Relaxed structures: NaCl

The crystal structure of NaCl was changed from rocksalt to zinc blende, P-62m, CsCl type or wurtzite. The composition was held, and the atoms and the lattice relaxed within each structure's symmetry.

NaCl (F-43m), relaxed in PBE (VASP):
{"group": "F-43m", "cell": {"a": 6.243}, "sites": [["Cl", "4d", 0.25, 0.25, 0.75], ["Na", "4a", 0, 0, 0]]}

NaCl (P63/mmc), started as wurtzite, relaxed in PBE (VASP):
{"group": "P6_3/mmc", "cell": {"a": 4.772, "c": 5.648}, "sites": [["Cl", "2c", "1/3", "2/3", 0.25], ["Na", "2d", "1/3", "2/3", 0.75]]}
